Na10CuAgAs4 (P2/m)

Na10CuAgAs4 was built from Rb5AgAs2 (R-3m) by replacing Rb by Na, then replacing 50% of the Ag by Cu in an ordered pattern.

r2SCAN: meta-GGA DFT (VASP), gave the structure
HSE06: hybrid DFT (VASP), at the r2SCAN geometry
PBEsol: plane-wave DFT (VASP), relaxed for itself

Computing times, on virtual CPUs of a shared AMD EPYC server
Method | k-points | One run
r2SCAN (VASP) | 5×3×3 | not given
PBEsol (VASP) | 5×3×3 | not given
rSCAN (GPAW) | 5×3×3 | 9.8 min on 8 CPUs
MN12-L (VASP) | 5×3×3 | not given
M06-HF (VASP) | 3×2×2 | not given
HSE06 (VASP) | 3×2×2 | not given
One run is the wall time to compute the 16-atom cell from scratch, at fixed geometry with those k-points, plus any analysis of its bands, orbitals and charges, which differs between methods.

Optical values are for the mean permittivity over polarisations, from direct transitions, broadened by 0.1 eV or more, and lack excitons, local fields and phonons. They have a k-mesh of their own (8×4×4), which can leave them a few per cent off. For HSE06 they come from the transitions of r2SCAN, all moved by the difference between the direct gaps, which can jump by a few tenths of an eV where that gap changes its k-point or its bands. The onset of absorption is not the band gap. In tests on known crystals, it was typically 23% too low in PBEsol and 8% too low in r2SCAN, but 9% too high with the hybrid HSE06.

The crystal is monoclinic (P2/m). Its primitive cell in POSCAR format:
Na10CuAgAs4
1.0
5.01 0 0
0 -8.6838 -0.0049
0 2.89 -8.4142
As Na Cu Ag
4 10 1 1
Direct
0.5 0.0901 0.7731
0 0.5991 0.7946
0.5 0.9099 0.2269
0 0.4009 0.2054
0 0 0
0.5 0.5 0
0 0.8794 0.6282
0.5 0.3738 0.6314
0 0.1206 0.3718
0.5 0.6262 0.3686
0 0.7196 0.1572
0.5 0.2166 0.1523
0 0.2804 0.8428
0.5 0.7834 0.8477
0.5 0 0.5
0 0.5 0.5

At 0 K, PBEsol finds no imaginary vibration at the zone centre.

Property | Method and value
Band gap (eV) | r2SCAN gives 0.86, HSE06 gives 0.99, PBEsol gives 0.32
Formation energy (eV/atom) | r2SCAN gives −0.493, PBEsol gives −0.347
Volume per atom (Å³) | r2SCAN gives 22.88, PBEsol gives 22.92
Onset of strong absorption (10 per μm), in eV | r2SCAN gives 1.90, HSE06 gives 2.13, PBEsol gives 1.50

In r2SCAN the gap is indirect; the valence edge is mainly As p; the conduction edge is mainly As s and Na s. M06-HF typically makes a semiconductor's gap 4.5 eV too wide. The hybrid M06-HF in the program VASP disagrees on the band gap, giving 4.72 eV.